Relaxed structures: ReO3

In ReO3, one O atom in 24 was replaced by P, S or Se. All runs used one cell of 32 atoms, in which the atoms and the lattice relaxed.

ReO3 (Pm-3m), relaxed in r2SCAN:
{"group": "Pm-3m", "cell": {"a": 3.746}, "sites": [["O", "3d", 0, 0, 0.5], ["Re", "1a", 0, 0, 0]]}

ReO3 (Pm-3m), relaxed in HSE06:
{"group": "Pm-3m", "cell": {"a": 3.728}, "sites": [["O", "3d", 0, 0, 0.5], ["Re", "1a", 0, 0, 0]]}

P substituting for O in ReO3 (Pm-3m), 1 in 24, relaxed in r2SCAN:
32
Lattice="5.1822 -5.2722 0 5.2441 5.334 0 0 0 7.4844" pbc="T T T"
O 6.476 1.39 0.016
O 6.519 -1.239 0.156
O 4.002 3.981 0.195
O 9.087 1.351 0.387
P 1.495 -0.402 1.864
O 5.041 0.125 1.864
O 2.592 2.462 1.864
O 7.213 3.304 1.864
O 9.087 1.351 3.341
O 4.002 3.981 3.533
O 6.519 -1.239 3.571
Re 7.779 -2.59 3.737
O 3.876 -1.359 3.743
Re 5.173 0.026 3.732
O 6.476 1.39 3.712
Re 10.399 0.065 3.778
Re 7.802 2.671 3.818
O 6.403 -3.857 3.91
O 3.849 1.32 3.9
O 6.548 3.981 4.226
O 7.806 -2.349 5.606
O 5.297 -0.077 5.606
O 10.031 0.229 5.606
O 8.103 2.334 5.606
O 6.548 3.981 6.987
O 6.403 -3.857 7.302
O 3.849 1.32 7.312
Re 10.399 0.065 7.434
Re 7.802 2.671 7.394
Re 7.779 -2.59 7.475
O 3.876 -1.359 7.47
Re 5.173 0.026 7.48

P substituting for O in ReO3 (Pm-3m), 1 in 24, relaxed in PBEsol:
32
Lattice="5.1988 -5.2803 -0.0002 5.2526 5.3341 0 -0.0001 0.0001 7.4908" pbc="T T T"
O 6.504 1.371 0.013
O 6.52 -1.263 0.1
O 3.984 3.995 0.172
O 9.118 1.357 0.368
P 1.521 -0.402 1.866
O 5.098 0.085 1.865
O 2.58 2.513 1.865
O 7.236 3.281 1.866
O 9.117 1.357 3.363
O 6.52 -1.263 3.63
O 3.984 3.995 3.558
Re 7.801 -2.602 3.738
O 3.87 -1.346 3.741
Re 5.187 0.021 3.735
O 6.504 1.371 3.718
Re 10.418 0.058 3.78
O 3.874 1.331 3.848
Re 7.816 2.671 3.815
O 6.441 -3.889 3.877
O 6.542 3.976 4.194
O 7.84 -2.42 5.611
O 5.268 -0.049 5.611
O 10.086 0.242 5.611
O 8.105 2.358 5.611
O 6.542 3.976 7.028
O 6.441 -3.889 7.344
Re 10.417 0.058 7.441
O 3.873 1.33 7.374
Re 7.816 2.671 7.408
Re 7.801 -2.602 7.483
O 3.87 -1.346 7.481
Re 5.187 0.021 7.486

P substituting for O in ReO3 (Pm-3m), 1 in 24, relaxed in HSE06:
32
Lattice="5.1819 -5.2619 0 5.2323 5.3123 0 0 0 7.4736" pbc="T T T"
O 6.484 1.371 0.005
O 6.496 -1.259 0.057
O 3.978 3.992 0.159
O 9.074 1.355 0.354
P 1.524 -0.415 1.861
O 5.114 0.057 1.861
O 2.559 2.555 1.861
O 7.197 3.263 1.861
O 9.074 1.355 3.369
O 3.978 3.992 3.564
Re 7.769 -2.597 3.73
O 3.853 -1.351 3.731
O 6.496 -1.259 3.666
Re 5.168 0.018 3.728
O 6.484 1.371 3.718
O 6.412 -3.882 3.849
Re 10.376 0.056 3.774
O 3.859 1.321 3.8
Re 7.783 2.66 3.815
O 6.528 3.953 4.187
O 7.824 -2.456 5.598
O 5.217 -0.026 5.598
O 10.083 0.237 5.598
O 8.075 2.352 5.598
O 6.528 3.953 7.009
O 6.412 -3.882 7.348
Re 10.376 0.056 7.422
O 3.859 1.321 7.396
Re 7.783 2.66 7.381
Re 7.769 -2.597 7.466
O 3.853 -1.351 7.465
Re 5.168 0.018 7.468

S substituting for O in ReO3 (Pm-3m), 1 in 24, relaxed in r2SCAN:
{"group": "Amm2", "cell": {"a": 7.505, "b": 10.628, "c": 10.461}, "sites": [["O", "2a", 0, 0, 0.0426], ["O", "2a", 0, 0, 0.4988], ["O", "2b", 0.5, 0, 0.5082], ["O", "4d", 0, 0.2256, 0.2329], ["O", "4e", 0.5, 0.2302, 0.7713], ["O", "8f", 0.1986, 0.1311, 0.8786], ["O", "8f", 0.2453, 0.1253, 0.629], ["O", "8f", 0.2542, 0.124, 0.3771], ["O", "8f", 0.2887, 0.1247, 0.1247], ["Re", "4c", 0.2417, 0, 0.0063], ["Re", "4c", 0.2501, 0, 0.5031], ["Re", "8f", 0.2474, 0.2497, 0.7541], ["S", "2b", 0.5, 0, 0.8954]]}

S substituting for O in ReO3 (Pm-3m), 1 in 24, relaxed in PBEsol:
{"group": "Amm2", "cell": {"a": 7.509, "b": 10.616, "c": 10.471}, "sites": [["O", "2a", 0, 0, 0.0418], ["O", "2a", 0, 0, 0.4991], ["O", "2b", 0.5, 0, 0.5079], ["O", "4d", 0, 0.2267, 0.2339], ["O", "4e", 0.5, 0.2297, 0.7713], ["O", "8f", 0.2007, 0.1304, 0.8787], ["O", "8f", 0.2455, 0.1253, 0.6289], ["O", "8f", 0.254, 0.1241, 0.3772], ["O", "8f", 0.2874, 0.1248, 0.125], ["Re", "4c", 0.2418, 0, 0.0054], ["Re", "4c", 0.25, 0, 0.5033], ["Re", "8f", 0.2477, 0.25, 0.7538], ["S", "2b", 0.5, 0, 0.8947]]}

S substituting for O in ReO3 (Pm-3m), 1 in 24, relaxed in HSE06:
{"group": "Amm2", "cell": {"a": 7.486, "b": 10.576, "c": 10.429}, "sites": [["O", "2a", 0, 0, 0.0396], ["O", "2a", 0, 0, 0.5001], ["O", "2b", 0.5, 0, 0.5057], ["O", "4d", 0, 0.2288, 0.2339], ["O", "4e", 0.5, 0.2316, 0.7705], ["O", "8f", 0.2023, 0.1308, 0.8783], ["O", "8f", 0.247, 0.1251, 0.6287], ["O", "8f", 0.2524, 0.1242, 0.377], ["O", "8f", 0.2851, 0.1249, 0.1255], ["Re", "4c", 0.2413, 0, 0.007], ["Re", "4c", 0.2501, 0, 0.5025], ["Re", "8f", 0.2474, 0.2491, 0.7541], ["S", "2b", 0.5, 0, 0.8983]]}

Se substituting for O in ReO3 (Pm-3m), 1 in 24, relaxed in r2SCAN:
{"group": "Amm2", "cell": {"a": 7.519, "b": 10.658, "c": 10.432}, "sites": [["O", "2a", 0, 0, 0.4905], ["O", "2b", 0.5, 0, 0.4989], ["O", "2b", 0.5, 0, 0.9556], ["O", "4d", 0, 0.2303, 0.226], ["O", "4e", 0.5, 0.2232, 0.7683], ["O", "8f", 0.2097, 0.1242, 0.8759], ["O", "8f", 0.2467, 0.1231, 0.6223], ["O", "8f", 0.2544, 0.1259, 0.3699], ["O", "8f", 0.304, 0.1328, 0.1211], ["Re", "4c", 0.25, 0, 0.4951], ["Re", "4c", 0.26, 0, 0.9942], ["Re", "8f", 0.2537, 0.2484, 0.7457], ["Se", "2a", 0, 0, 0.1242]]}

Se substituting for O in ReO3 (Pm-3m), 1 in 24, relaxed in PBEsol:
{"group": "Amm2", "cell": {"a": 7.518, "b": 10.643, "c": 10.443}, "sites": [["O", "2a", 0, 0, 0.4904], ["O", "2b", 0.5, 0, 0.4993], ["O", "2b", 0.5, 0, 0.956], ["O", "4d", 0, 0.2285, 0.2256], ["O", "4e", 0.5, 0.224, 0.7671], ["O", "8f", 0.2106, 0.1243, 0.8754], ["O", "8f", 0.2462, 0.1233, 0.6222], ["O", "8f", 0.2547, 0.1259, 0.3701], ["O", "8f", 0.3018, 0.1319, 0.1209], ["Re", "4c", 0.25, 0, 0.4952], ["Re", "4c", 0.2596, 0, 0.9949], ["Re", "8f", 0.2534, 0.2484, 0.7459], ["Se", "2a", 0, 0, 0.1262]]}

Se substituting for O in ReO3 (Pm-3m), 1 in 24, relaxed in HSE06:
{"group": "Amm2", "cell": {"a": 7.497, "b": 10.605, "c": 10.406}, "sites": [["O", "2a", 0, 0, 0.4925], ["O", "2b", 0.5, 0, 0.4983], ["O", "2b", 0.5, 0, 0.9588], ["O", "4d", 0, 0.231, 0.2268], ["O", "4e", 0.5, 0.2259, 0.7672], ["O", "8f", 0.2129, 0.1244, 0.875], ["O", "8f", 0.2479, 0.1235, 0.6224], ["O", "8f", 0.2533, 0.1257, 0.3703], ["O", "8f", 0.3004, 0.1325, 0.1215], ["Re", "4c", 0.25, 0, 0.4958], ["Re", "4c", 0.26, 0, 0.9933], ["Re", "8f", 0.2537, 0.2492, 0.7455], ["Se", "2a", 0, 0, 0.1214]]}
